Relaxed structures: AlCu3

In AlCu3, one Cu atom in 24 was replaced by Cd or Sn. All runs used one cell of 32 atoms, in which the atoms and the lattice relaxed.

AlCu3 (Pm-3m), relaxed in PBE (GPAW):
{"group": "Pm-3m", "cell": {"a": 3.698}, "sites": [["Al", "1a", 0, 0, 0], ["Cu", "3c", 0, 0.5, 0.5]]}

Cd substituting for Cu in AlCu3 (Pm-3m), 1 in 24, relaxed in PBE (GPAW):
{"group": "P4/mmm", "cell": {"a": 7.541, "c": 7.279}, "sites": [["Al", "4j", 0.2601, 0.2601, 0], ["Al", "4k", 0.2499, 0.2499, 0.5], ["Cd", "1a", 0, 0, 0], ["Cu", "1b", 0, 0, 0.5], ["Cu", "1c", 0.5, 0.5, 0], ["Cu", "1d", 0.5, 0.5, 0.5], ["Cu", "2e", 0, 0.5, 0.5], ["Cu", "2f", 0, 0.5, 0], ["Cu", "8s", 0, 0.2577, 0.2542], ["Cu", "8t", 0.2511, 0.5, 0.2529]]}

Sn substituting for Cu in AlCu3 (Pm-3m), 1 in 24, relaxed in PBE (GPAW):
{"group": "P4/mmm", "cell": {"a": 7.566, "c": 7.282}, "sites": [["Al", "4j", 0.2637, 0.2637, 0], ["Al", "4k", 0.2491, 0.2491, 0.5], ["Cu", "1b", 0, 0, 0.5], ["Cu", "1c", 0.5, 0.5, 0], ["Cu", "1d", 0.5, 0.5, 0.5], ["Cu", "2e", 0, 0.5, 0.5], ["Cu", "2f", 0, 0.5, 0], ["Cu", "8s", 0, 0.2588, 0.2537], ["Cu", "8t", 0.2512, 0.5, 0.2539], ["Sn", "1a", 0, 0, 0]]}
